Relaxed structures: Ta2Ag

One point defect at a time was put into Ta2Ag: Ta vacancy (14-fold site); Ta-on-Ag antisite. The perfect cell has 36 atoms. Its lattice was held, and the atoms relaxed.

Ta2Ag (Cmmm), relaxed in r2SCAN:
{"group": "Cmmm", "cell": {"a": 4.398, "b": 10.674, "c": 4.506}, "sites": [["Ag", "4i", 0, 0.3269, 0], ["Ta", "2a", 0, 0, 0], ["Ta", "2c", 0, 0.5, 0.5], ["Ta", "4j", 0, 0.1592, 0.5]]}

Ta2Ag (Cmmm), relaxed in PBE:
{"group": "Cmmm", "cell": {"a": 4.434, "b": 10.686, "c": 4.549}, "sites": [["Ag", "4i", 0, 0.3275, 0], ["Ta", "2a", 0, 0, 0], ["Ta", "2c", 0, 0.5, 0.5], ["Ta", "4j", 0, 0.1587, 0.5]]}

A neutral Ta vacancy (14-fold site) in Ta2Ag (Cmmm), 36-atom cell, relaxed in r2SCAN:
{"group": "Immm", "cell": {"a": 9.011, "b": 10.674, "c": 13.194}, "sites": [["Ag", "4g", 0, 0.3203, 0], ["Ag", "4h", 0, 0.1799, 0.5], ["Ag", "8l", 0, 0.1501, 0.1583], ["Ag", "8l", 0, 0.3178, 0.328], ["Ta", "2b", 0, 0.5, 0.5], ["Ta", "4f", 0.2498, 0, 0.5], ["Ta", "4i", 0, 0, 0.3384], ["Ta", "4j", 0, 0.5, 0.1603], ["Ta", "8m", 0.2318, 0.5, 0.3276], ["Ta", "8n", 0.2443, 0.1535, 0], ["Ta", "16o", 0.2448, 0.3372, 0.1644]]}

A neutral Ta vacancy (14-fold site) in Ta2Ag (Cmmm), 36-atom cell, relaxed in PBE:
{"group": "Immm", "cell": {"a": 9.099, "b": 10.686, "c": 13.301}, "sites": [["Ag", "4g", 0, 0.3203, 0], ["Ag", "4h", 0, 0.1796, 0.5], ["Ag", "8l", 0, 0.1468, 0.1565], ["Ag", "8l", 0, 0.3169, 0.3268], ["Ta", "2b", 0, 0.5, 0.5], ["Ta", "4f", 0.2499, 0.5, 0], ["Ta", "4i", 0, 0, 0.3384], ["Ta", "4j", 0, 0.5, 0.1601], ["Ta", "8m", 0.2303, 0.5, 0.3275], ["Ta", "8n", 0.2456, 0.1528, 0], ["Ta", "16o", 0.2442, 0.3375, 0.1643]]}

A neutral Ta-on-Ag antisite in Ta2Ag (Cmmm), 36-atom cell, relaxed in r2SCAN:
{"group": "Imm2", "cell": {"a": 9.011, "b": 13.194, "c": 10.674}, "sites": [["Ag", "2a", 0, 0, 0.6621], ["Ag", "2b", 0, 0.5, 0.1659], ["Ag", "2b", 0, 0.5, 0.8272], ["Ag", "4d", 0, 0.1632, 0.823], ["Ag", "4d", 0, 0.169, 0.1771], ["Ag", "4d", 0, 0.333, 0.6742], ["Ag", "4d", 0, 0.3395, 0.3271], ["Ta", "2a", 0, 0, 0.0052], ["Ta", "2a", 0, 0, 0.336], ["Ta", "2b", 0, 0.5, 0.5061], ["Ta", "4c", 0.2445, 0, 0.1666], ["Ta", "4c", 0.2484, 0, 0.839], ["Ta", "4c", 0.2496, 0.5, 0.9961], ["Ta", "4d", 0, 0.1736, 0.4982], ["Ta", "4d", 0, 0.3304, 0.9969], ["Ta", "8e", 0.2461, 0.1649, 0.0012], ["Ta", "8e", 0.2466, 0.333, 0.1581], ["Ta", "8e", 0.249, 0.3314, 0.8411]]}

A neutral Ta-on-Ag antisite in Ta2Ag (Cmmm), 36-atom cell, relaxed in PBE:
{"group": "Imm2", "cell": {"a": 9.099, "b": 13.301, "c": 10.686}, "sites": [["Ag", "2a", 0, 0, 0.1638], ["Ag", "2a", 0, 0, 0.8286], ["Ag", "2b", 0, 0.5, 0.663], ["Ag", "4d", 0, 0.1602, 0.3273], ["Ag", "4d", 0, 0.1672, 0.6741], ["Ag", "4d", 0, 0.331, 0.1763], ["Ag", "4d", 0, 0.3368, 0.8243], ["Ta", "2a", 0, 0, 0.5072], ["Ta", "2b", 0, 0.5, 0.0045], ["Ta", "2b", 0, 0.5, 0.3359], ["Ta", "4c", 0.2436, 0.5, 0.1666], ["Ta", "4c", 0.2484, 0.5, 0.4955], ["Ta", "4c", 0.2496, 0.5, 0.8396], ["Ta", "4d", 0, 0.1702, 0.9969], ["Ta", "4d", 0, 0.327, 0.4978], ["Ta", "8e", 0.247, 0.167, 0.1573], ["Ta", "8e", 0.247, 0.3353, 0.0012], ["Ta", "8e", 0.2491, 0.1688, 0.8414]]}
